Relaxed structures: V5S8

In V5S8, one V atom in 10 (site 3 of 3) was replaced by Mn, Ag or In. All runs used one cell of 26 atoms, in which the atoms and the lattice relaxed.

Mn substituting for V (site 3 of 3) in V5S8 (C2/m), 1 in 10, spin-polarized, relaxed in r2SCAN:
26
Lattice="0 6.9221 0 -5.4556 0 5.8787 5.7703 0 5.8917" pbc="T T T"
S -1.597 0 1.861
S -1.182 3.461 2.02
V -2.721 1.949 2.938
V -2.721 4.973 2.938
V 2.881 1.524 3.032
V 2.881 5.398 3.032
S 1.356 0 3.897
S 1.743 3.461 4.076
S 4.325 1.693 4.913
S -1.278 1.788 4.871
S -1.278 5.134 4.871
S 4.325 5.229 4.913
V 2.807 0 5.694
V -2.826 3.461 5.657
Mn -2.467 0 5.911
V 5.756 0 5.887
V 0.16 3.461 5.939
V 3.135 3.461 6.142
S -3.95 1.64 6.842
S -3.95 5.282 6.842
S 1.615 1.775 6.893
S 1.615 5.147 6.893
S -1.475 3.461 7.749
S -1.168 0 7.819
S 1.519 3.461 9.752
S 1.885 0 9.871

Mn substituting for V (site 3 of 3) in V5S8 (C2/m), 1 in 10, spin-polarized, relaxed in PBEsol:
26
Lattice="0 6.5221 0 -5.3882 0 5.5374 5.7027 0 5.5529" pbc="T T T"
S -1.497 0 1.809
S -1.091 3.261 1.833
S 1.291 0 3.717
S 1.7 3.261 3.748
S -1.269 1.595 4.601
S 4.304 1.638 4.58
S -1.269 4.927 4.601
S 4.304 4.884 4.58
V -2.696 3.261 5.282
V 2.858 0 5.389
V 0.135 3.261 5.55
Mn -2.531 0 5.831
V 2.989 3.261 5.783
S -4 1.621 6.485
S 1.511 1.627 6.527
S -4 4.901 6.485
S 1.511 4.895 6.527
S -1.392 3.261 7.336
S -0.962 0 7.398
V -2.54 1.342 8.274
V 3.021 1.92 8.282
V 3.021 4.602 8.282
V -2.54 5.18 8.274
S 1.433 3.261 9.222
S 1.941 0 9.351
V 0.329 0 11.062

Ag substituting for V (site 3 of 3) in V5S8 (C2/m), 1 in 10, spin-polarized, relaxed in PBEsol (doubtful):
26
Lattice="0 6.6163 0 -5.2638 0 5.6675 5.5781 0 5.6889" pbc="T T T"
S -1.51 0 1.847
S -1.124 3.308 1.863
V 2.869 1.373 2.955
V 2.869 5.243 2.955
S 1.278 0 3.785
S 1.667 3.308 3.856
S -1.206 1.754 4.522
S -1.206 4.862 4.522
S 4.259 1.686 4.764
S 4.259 4.93 4.764
V -2.704 3.308 5.348
V 2.817 0 5.493
V 0.071 3.308 5.627
V -5.169 0 5.704
V 2.897 3.308 5.939
Ag -2.144 0 5.972
S 1.43 1.643 6.62
S 1.43 4.973 6.62
S -3.928 1.701 6.675
S -3.928 4.915 6.675
S -1.38 3.308 7.475
S -0.755 0 7.9
V 2.871 1.939 8.451
V 2.871 4.678 8.451
S 1.658 0 9.445
S 1.313 3.308 9.417

In substituting for V (site 3 of 3) in V5S8 (C2/m), 1 in 10, spin-polarized, relaxed in r2SCAN:
26
Lattice="0 6.9995 0 -5.4483 0 5.9186 5.7783 0 5.9463" pbc="T T T"
V 0.019 0 0.028
S -1.624 0 1.867
S -1.232 3.5 2.009
V 2.905 1.55 3.072
V 2.905 5.45 3.072
S 1.391 0 3.927
S 1.794 3.5 4.1
S -1.233 1.92 4.799
S -1.233 5.079 4.799
S 4.324 1.709 4.994
S 4.324 5.291 4.994
V 2.818 0 5.744
V -2.856 3.5 5.719
V 0.171 3.5 5.926
In -2.294 0 6.004
V 3.138 3.5 6.182
S 1.606 1.803 6.916
S 1.606 5.197 6.916
S -4.032 1.752 6.969
S -4.032 5.247 6.969
S -1.451 3.5 7.776
S -1.014 0 8.121
V 3.004 1.97 8.865
V 3.004 5.029 8.865
S 1.508 3.5 9.828
S 1.835 0 9.88

In substituting for V (site 3 of 3) in V5S8 (C2/m), 1 in 10, spin-polarized, relaxed in PBEsol:
26
Lattice="0 6.6608 0 -5.3185 0 5.6731 5.6611 0 5.7185" pbc="T T T"
V 0.04 0 0.041
S -1.549 0 1.833
S -1.143 3.33 1.839
V 2.866 1.413 3.072
V 2.866 5.247 3.072
S 1.292 0 3.836
S 1.676 3.33 3.889
S -1.161 1.818 4.495
S -1.161 4.843 4.495
S 4.344 1.687 4.795
S 4.344 4.974 4.795
V -2.716 3.33 5.368
V 2.875 0 5.483
V 0.11 3.33 5.71
In -2.233 0 5.81
V 2.963 3.33 5.94
S 1.505 1.665 6.649
S 1.505 4.996 6.649
S -3.933 1.708 6.711
S -3.933 4.953 6.711
S -1.419 3.33 7.502
S -0.877 0 7.861
V 2.938 1.977 8.481
V 2.938 4.684 8.481
S 1.751 0 9.457
S 1.375 3.33 9.466
